Relaxed structures: CaGe2

Films of CaGe2 with (11-20) faces were cut to different thicknesses. Each has the bulk's composition, and bare surfaces. The in-plane lattice was held at the bulk's, and all atoms relaxed.

The (11-20) surface of CaGe2 (P-3m1), 6.1 Å film, relaxed in PBE (GPAW):
9
Lattice="4.9535 0 0 0 7.0515 0 0 0 17.0594" pbc="T T F"
Ge 2.477 1.293 6.218
Ge 2.477 5.759 6.218
Ca 0 3.526 6.433
Ca 0 0 8.53
Ge 2.477 2.241 8.53
Ge 2.477 4.81 8.53
Ca 0 3.526 10.626
Ge 2.477 1.293 10.841
Ge 2.477 5.759 10.841

The (11-20) surface of CaGe2 (P-3m1), 10.1 Å film, relaxed in PBE (GPAW):
15
Lattice="4.9535 0 0 0 7.0515 0 0 0 21.1188" pbc="T T F"
Ge 2.406 1.253 6.247
Ge 2.548 5.798 6.247
Ca 0 3.526 6.493
Ca 0 0 8.238
Ge 2.851 2.309 8.522
Ge 2.102 4.742 8.522
Ge 1.881 1.12 10.559
Ca 0 3.526 10.559
Ge 3.072 5.932 10.559
Ge 2.851 2.309 12.597
Ge 2.102 4.742 12.597
Ca 0 0 12.881
Ca 0 3.526 14.625
Ge 2.406 1.253 14.872
Ge 2.548 5.798 14.872

The (11-20) surface of CaGe2 (P-3m1), 14.2 Å film, relaxed in PBE (GPAW):
21
Lattice="4.9535 0 0 0 7.0515 0 0 0 25.1782" pbc="T T F"
Ge 2.379 1.25 6.245
Ge 2.575 5.801 6.245
Ca 0 3.526 6.454
Ca 0 0 8.226
Ge 2.894 2.32 8.497
Ge 2.06 4.731 8.497
Ge 1.938 1.159 10.537
Ca 0 3.526 10.521
Ge 3.016 5.893 10.537
Ca 0 0 12.589
Ge 2.966 2.335 12.589
Ge 1.987 4.717 12.589
Ge 1.938 1.159 14.641
Ge 3.016 5.893 14.641
Ca 0 3.526 14.657
Ge 2.894 2.32 16.681
Ge 2.06 4.731 16.681
Ca 0 0 16.953
Ca 0 3.526 18.724
Ge 2.379 1.25 18.933
Ge 2.575 5.801 18.933

The (11-20) surface of CaGe2 (P-3m1), 18.3 Å film, relaxed in PBE (GPAW):
27
Lattice="4.9535 0 0 0 7.0515 0 0 0 29.2376" pbc="T T F"
Ge 2.385 1.253 6.236
Ge 2.569 5.798 6.236
Ca 0 3.526 6.45
Ca 0 0 8.203
Ge 2.888 2.317 8.494
Ge 2.065 4.735 8.494
Ge 1.936 1.157 10.538
Ca 0 3.526 10.492
Ge 3.017 5.894 10.538
Ca 0 0 12.586
Ge 2.987 2.344 12.571
Ge 1.966 4.708 12.571
Ge 1.961 1.181 14.619
Ca 0 3.526 14.619
Ge 2.992 5.87 14.619
Ca 0 0 16.651
Ge 2.987 2.344 16.666
Ge 1.966 4.708 16.666
Ge 1.936 1.157 18.7
Ca 0 3.526 18.746
Ge 3.017 5.894 18.7
Ge 2.888 2.317 20.744
Ge 2.065 4.735 20.744
Ca 0 0 21.035
Ca 0 3.526 22.787
Ge 2.385 1.253 23.002
Ge 2.569 5.798 23.002
